In2GaAlSb4 (P1)

In2GaAlSb4 was modelled from In2GaAlSb4 (Pm; itself made from InSb by substitution) by rearranging the Al and In atoms into a pattern of space group P1.

How was it computed?
Structure relaxed by PBE in the program VASP. Also run on that structure: mBJ (VASP). Relaxed separately: the machine-learned potential PET-OMat-S.

Computing times, on virtual CPUs of a shared server
Method | k-points | One run
PBE (VASP) | 3×3×3 | 3.8 min on 4 CPUs
mBJ (VASP) | 3×3×3 | 4.5 min on 4 CPUs
PET-OMat-S | n/a | under 1 s on 1 CPU
One run is the wall time to compute the 16-atom cell from scratch, at fixed geometry with those k-points, plus any analysis of its bands, orbitals and charges, which differs between methods.

Where are the atoms?
The crystal is triclinic (P1). Its primitive cell in fractional coordinates:
a, b, c = 7.874, 7.876, 10.161 Å; α, β, γ = 104.98°, 104.97°, 109.45°
Al 0.8747 0.3778 0.7526
Al 0.9986 0.0038 0.003
In 0.3734 0.8783 0.7528
In 0.4994 0.5037 0.0031
In 0.6311 0.1355 0.2671
In 0.1256 0.6296 0.2543
Ga 0.7564 0.7599 0.5166
Ga 0.2507 0.2538 0.5035
Sb 0.1084 0.3641 0.9931
Sb 0.6391 0.8903 0.0095
Sb 0.2403 0.0133 0.2533
Sb 0.7521 0.5194 0.271
Sb 0.8907 0.13 0.5199
Sb 0.3848 0.6197 0.5042
Sb 0.5052 0.2565 0.7421
Sb 0.9909 0.7481 0.7596

Al has 4 Sb at 2.69 to 2.73 Å; In has 4 Sb at 2.84 to 2.88 Å; Ga has 4 Sb at 2.70 to 2.74 Å.

What is known of its stability?
At 0 K, PET-OMat-S finds no imaginary vibration in a supercell of 64 atoms.

What does the calculation predict?
Method | Band gap (eV) | Formation energy (eV/atom) | Volume per atom (Å³) | Bulk modulus (GPa)
PBE | 0.00 | −0.131 | 33.21 | n/a
mBJ | 0.54 | n/a | n/a | n/a
PET-OMat-S | n/a | −0.118 | 33.18 | 40

It has no band gap in PBE.